Crystal record: LiScAlBiO6 (R3)

LiScAlBiO6 was derived from LiSc2BiO6 (R3) by replacing 50% of the Sc by Al in an ordered pattern.

Method
Structure relaxed by r2SCAN in our DFT code. Also run on that structure: G0W0@HSE06 (VASP). Relaxed separately: PBEsol (our DFT code).

Computing times, on virtual CPUs of a shared AMD EPYC server
Method | k-points | One run
r2SCAN (our DFT code) | 5×5×5 | 34 s on 1 CPU
PBEsol (our DFT code) | 5×5×5 | 18 s on 1 CPU
r2SCAN+D3(BJ) (our DFT code) | 5×5×5 | 21 s on 1 CPU
RS-DDH (VASP) | 3×3×3 | not given
HSE06 (our DFT code) | 3×3×3 | 36 s on 1 CPU
G0W0@HSE06 (VASP) | 3×3×3 | not given
QSGW (VASP) | 2×2×2 | not given
RPA@r2SCAN (VASP) | n/a | not given
One run is the wall time to compute the 10-atom cell from scratch, at fixed geometry with those k-points, plus any analysis of its bands, orbitals and charges, which differs between methods. One run of RS-DDH (VASP) leaves out the run for its permittivity. The RPA's time for a cell covers about twenty starts of its program, on the primitive cell and several k-meshes, which count as one run.

The G0W0@HSE06 gap is rough, as its basis and k-mesh aren't fully converged. Spin-orbit coupling is left out of the properties listed below, though the crystal holds Bi.

Structure
The crystal is trigonal (R3). Its primitive cell in POSCAR format:
LiScAlBiO6
1.0
2.6193 1.5122 4.6121
-2.6193 1.5122 4.6121
0 -3.0245 4.6121
Li O Al Sc Bi
1 6 1 1 1
Direct
0.0023 0.0023 0.0023
0.4559 0.8171 0.0832
0.8171 0.0832 0.4559
0.0832 0.4559 0.8171
0.3501 0.9189 0.6011
0.9189 0.6011 0.3501
0.6011 0.3501 0.9189
0.7154 0.7154 0.7154
0.2247 0.2247 0.2247
0.5097 0.5097 0.5097

Stability
At 0 K, r2SCAN finds no imaginary vibration at the zone centre. Its r2SCAN energy of mixing from LiSc2BiO6 and LiAl2BiO6 in the R3 structure is +22 meV/atom. The RPA's numerical error is about 5 meV per atom in a crystal with a clear gap and 15 in one without, or at times three times that, so it doesn't resolve smaller differences. In RPA@r2SCAN (VASP), at the r2SCAN geometry, this crystal's formation energy from the elements is −2.396 eV/atom.

Properties
Property | r2SCAN | G0W0@HSE06 | PBEsol
Band gap (eV) | 1.77 | 3.60 | 1.27
Formation energy (eV/atom) | −2.374 | n/a | −2.241
Volume per atom (Å³) | 10.96 | n/a | 10.95
Mean static permittivity | 14.3 | n/a | 15.4
Bulk modulus (GPa) | n/a | n/a | 135

In r2SCAN the gap is indirect; the valence edge is mainly O p; the conduction edge is mainly O p and Bi s. QSGW tends to overestimate gaps. The self-consistent QSGW in the program VASP gives a band gap of 3.96 eV.